Relaxed structures: Ba2LaNbO6

A uniaxial stress strained Ba2LaNbO6 along [100]. Positive strain is tensile. The atoms and the rest of the lattice relaxed, so that the only stress is the imposed one.

Ba2LaNbO6 (C2/m), relaxed in LC-ωPBE (our DFT code):
{"group": "C2/m", "cell": {"a": 10.488, "b": 6.07, "c": 6.138, "beta": 125.14}, "sites": [["Ba", "4i", 0.2479, 0, 0.7413], ["La", "2a", 0, 0, 0], ["Nb", "2d", 0, 0.5, 0.5], ["O", "4i", 0.2259, 0.5, 0.7947], ["O", "8j", 0.0379, 0.2697, 0.3132]]}

Ba2LaNbO6 (C2/m), -2% uniaxial strain along [100], relaxed in HSE06 (our DFT code):
{"group": "C2/m", "cell": {"a": 10.285, "b": 6.097, "c": 6.126, "beta": 124.08}, "sites": [["Ba", "4i", 0.2459, 0, 0.7359], ["La", "2a", 0, 0, 0], ["Nb", "2d", 0, 0.5, 0.5], ["O", "4i", 0.2252, 0.5, 0.7973], ["O", "8j", 0.0425, 0.2689, 0.3172]]}

Ba2LaNbO6 (C2/m), -2% uniaxial strain along [100], relaxed in PBEsol (our DFT code):
{"group": "C2/m", "cell": {"a": 10.223, "b": 6.056, "c": 6.114, "beta": 124.01}, "sites": [["Ba", "4i", 0.2453, 0, 0.7348], ["La", "2a", 0, 0, 0], ["Nb", "2d", 0, 0.5, 0.5], ["O", "4i", 0.2257, 0.5, 0.8033], ["O", "8j", 0.0461, 0.267, 0.3204]]}

Ba2LaNbO6 (C2/m), -2% uniaxial strain along [100], relaxed in r2SCAN (our DFT code):
{"group": "C2/m", "cell": {"a": 10.32, "b": 6.11, "c": 6.153, "beta": 124.14}, "sites": [["Ba", "4i", 0.2459, 0, 0.7369], ["La", "2a", 0, 0, 0], ["Nb", "2d", 0, 0.5, 0.5], ["O", "4i", 0.2256, 0.5, 0.7979], ["O", "8j", 0.0425, 0.2683, 0.3171]]}

Ba2LaNbO6 (C2/m), -2% uniaxial strain along [100], relaxed in LC-ωPBE (our DFT code):
{"group": "C2/m", "cell": {"a": 10.279, "b": 6.087, "c": 6.12, "beta": 124.15}, "sites": [["Ba", "4i", 0.2461, 0, 0.7373], ["La", "2a", 0, 0, 0], ["Nb", "2d", 0, 0.5, 0.5], ["O", "4i", 0.2253, 0.5, 0.794], ["O", "8j", 0.0405, 0.2693, 0.3153]]}

Ba2LaNbO6 (C2/m), -1% uniaxial strain along [100], relaxed in HSE06 (our DFT code):
{"group": "C2/m", "cell": {"a": 10.39, "b": 6.089, "c": 6.134, "beta": 124.58}, "sites": [["Ba", "4i", 0.2469, 0, 0.7379], ["La", "2a", 0, 0, 0], ["Nb", "2d", 0, 0.5, 0.5], ["O", "4i", 0.2256, 0.5, 0.7978], ["O", "8j", 0.0414, 0.2691, 0.3163]]}

Ba2LaNbO6 (C2/m), -1% uniaxial strain along [100], relaxed in PBEsol (our DFT code):
{"group": "C2/m", "cell": {"a": 10.327, "b": 6.048, "c": 6.122, "beta": 124.52}, "sites": [["Ba", "4i", 0.2465, 0, 0.7367], ["La", "2a", 0, 0, 0], ["Nb", "2d", 0, 0.5, 0.5], ["O", "4i", 0.2261, 0.5, 0.8039], ["O", "8j", 0.045, 0.2673, 0.3196]]}

Ba2LaNbO6 (C2/m), -1% uniaxial strain along [100], relaxed in r2SCAN (our DFT code):
{"group": "C2/m", "cell": {"a": 10.425, "b": 6.101, "c": 6.161, "beta": 124.64}, "sites": [["Ba", "4i", 0.2469, 0, 0.7388], ["La", "2a", 0, 0, 0], ["Nb", "2d", 0, 0.5, 0.5], ["O", "4i", 0.226, 0.5, 0.7984], ["O", "8j", 0.0414, 0.2685, 0.3161]]}

Ba2LaNbO6 (C2/m), -1% uniaxial strain along [100], relaxed in LC-ωPBE (our DFT code):
{"group": "C2/m", "cell": {"a": 10.384, "b": 6.079, "c": 6.128, "beta": 124.65}, "sites": [["Ba", "4i", 0.2471, 0, 0.7393], ["La", "2a", 0, 0, 0], ["Nb", "2d", 0, 0.5, 0.5], ["O", "4i", 0.2256, 0.5, 0.7944], ["O", "8j", 0.0392, 0.2695, 0.3143]]}

Ba2LaNbO6 (C2/m), +1% uniaxial strain along [100], relaxed in HSE06 (our DFT code):
{"group": "C2/m", "cell": {"a": 10.591, "b": 6.07, "c": 6.156, "beta": 125.49}, "sites": [["Ba", "4i", 0.2483, 0, 0.7545], ["La", "2a", 0, 0, 0], ["Nb", "2d", 0, 0.5, 0.5], ["O", "4i", 0.2261, 0.5, 0.6537], ["O", "8j", 0.0388, 0.2692, 0.7633]]}

Ba2LaNbO6 (C2/m), +1% uniaxial strain along [100], relaxed in PBEsol (our DFT code):
{"group": "C2/m", "cell": {"a": 10.536, "b": 6.031, "c": 6.142, "beta": 125.53}, "sites": [["Ba", "4i", 0.2483, 0, 0.7407], ["La", "2a", 0, 0, 0], ["Nb", "2d", 0, 0.5, 0.5], ["O", "4i", 0.2268, 0.5, 0.8049], ["O", "8j", 0.0427, 0.2677, 0.3177]]}

Ba2LaNbO6 (C2/m), +1% uniaxial strain along [100], relaxed in r2SCAN (our DFT code):
{"group": "C2/m", "cell": {"a": 10.622, "b": 6.082, "c": 6.183, "beta": 125.52}, "sites": [["Ba", "4i", 0.2484, 0, 0.7542], ["La", "2a", 0, 0, 0], ["Nb", "2d", 0, 0.5, 0.5], ["O", "4i", 0.2265, 0.5, 0.654], ["O", "8j", 0.0388, 0.2688, 0.7635]]}

Ba2LaNbO6 (C2/m), +1% uniaxial strain along [100], relaxed in LC-ωPBE (our DFT code):
{"group": "C2/m", "cell": {"a": 10.568, "b": 6.061, "c": 6.151, "beta": 125.44}, "sites": [["Ba", "4i", 0.2485, 0, 0.7535], ["La", "2a", 0, 0, 0], ["Nb", "2d", 0, 0.5, 0.5], ["O", "4i", 0.2261, 0.5, 0.6574], ["O", "8j", 0.0364, 0.2697, 0.7609]]}

Ba2LaNbO6 (C2/m), +2% uniaxial strain along [100], relaxed in HSE06 (our DFT code):
{"group": "C2/m", "cell": {"a": 10.556, "b": 6.059, "c": 6.17, "beta": 124.92}, "sites": [["Ba", "4i", 0.2486, 0, 0.753], ["La", "2a", 0, 0, 0], ["Nb", "2d", 0, 0.5, 0.5], ["O", "4i", 0.2263, 0.5, 0.6541], ["O", "8j", 0.0373, 0.2692, 0.7614]]}

Ba2LaNbO6 (C2/m), +2% uniaxial strain along [100], relaxed in PBEsol (our DFT code):
{"group": "C2/m", "cell": {"a": 10.52, "b": 6.021, "c": 6.155, "beta": 125.12}, "sites": [["Ba", "4i", 0.2489, 0, 0.7551], ["La", "2a", 0, 0, 0], ["Nb", "2d", 0, 0.5, 0.5], ["O", "4i", 0.2271, 0.5, 0.649], ["O", "8j", 0.0413, 0.2677, 0.7659]]}

Ba2LaNbO6 (C2/m), +2% uniaxial strain along [100], relaxed in r2SCAN (our DFT code):
{"group": "C2/m", "cell": {"a": 10.586, "b": 6.071, "c": 6.196, "beta": 124.94}, "sites": [["Ba", "4i", 0.2488, 0, 0.753], ["La", "2a", 0, 0, 0], ["Nb", "2d", 0, 0.5, 0.5], ["O", "4i", 0.2268, 0.5, 0.6543], ["O", "8j", 0.0374, 0.2688, 0.7617]]}

Ba2LaNbO6 (C2/m), +2% uniaxial strain along [100], relaxed in LC-ωPBE (our DFT code):
{"group": "C2/m", "cell": {"a": 10.533, "b": 6.05, "c": 6.165, "beta": 124.87}, "sites": [["Ba", "4i", 0.2488, 0, 0.752], ["La", "2a", 0, 0, 0], ["Nb", "2d", 0, 0.5, 0.5], ["O", "4i", 0.2264, 0.5, 0.6579], ["O", "8j", 0.0349, 0.2696, 0.7589]]}

Ba2LaNbO6 (C2/m), +2% uniaxial strain along [100], relaxed in AM05 (SIESTA):
{"group": "C2/m", "cell": {"a": 10.566, "b": 6.037, "c": 6.178, "beta": 125.13}, "sites": [["Ba", "4i", 0.2484, 0, 0.7541], ["La", "2a", 0, 0, 0], ["Nb", "2d", 0, 0.5, 0.5], ["O", "4i", 0.2273, 0.5, 0.6526], ["O", "8j", 0.0397, 0.2678, 0.7644]]}

Ba2LaNbO6 (C2/m), +2% uniaxial strain along [100], other dimensions held, relaxed in HSE06 (our DFT code):
{"group": "C2/m", "cell": {"a": 10.65, "b": 6.08, "c": 6.185, "beta": 125.19}, "sites": [["Ba", "4i", 0.2478, 0, 0.7533], ["La", "2a", 0, 0, 0], ["Nb", "2d", 0, 0.5, 0.5], ["O", "4i", 0.2257, 0.5, 0.6553], ["O", "8j", 0.0373, 0.2692, 0.7614]]}

Ba2LaNbO6 (C2/m), +2% uniaxial strain along [100], other dimensions held, relaxed in PBEsol (our DFT code):
{"group": "C2/m", "cell": {"a": 10.621, "b": 6.04, "c": 6.172, "beta": 125.42}, "sites": [["Ba", "4i", 0.2479, 0, 0.7551], ["La", "2a", 0, 0, 0], ["Nb", "2d", 0, 0.5, 0.5], ["O", "4i", 0.2264, 0.5, 0.6503], ["O", "8j", 0.0413, 0.2676, 0.7659]]}

Ba2LaNbO6 (C2/m), +2% uniaxial strain along [100], other dimensions held, relaxed in r2SCAN (our DFT code):
{"group": "C2/m", "cell": {"a": 10.682, "b": 6.093, "c": 6.213, "beta": 125.23}, "sites": [["Ba", "4i", 0.248, 0, 0.7532], ["La", "2a", 0, 0, 0], ["Nb", "2d", 0, 0.5, 0.5], ["O", "4i", 0.2261, 0.5, 0.6555], ["O", "8j", 0.0375, 0.2687, 0.7618]]}

Ba2LaNbO6 (C2/m), +2% uniaxial strain along [100], other dimensions held, relaxed in LC-ωPBE (our DFT code):
{"group": "C2/m", "cell": {"a": 10.627, "b": 6.071, "c": 6.179, "beta": 125.15}, "sites": [["Ba", "4i", 0.248, 0, 0.7523], ["La", "2a", 0, 0, 0], ["Nb", "2d", 0, 0.5, 0.5], ["O", "4i", 0.2257, 0.5, 0.6593], ["O", "8j", 0.0348, 0.2697, 0.7589]]}
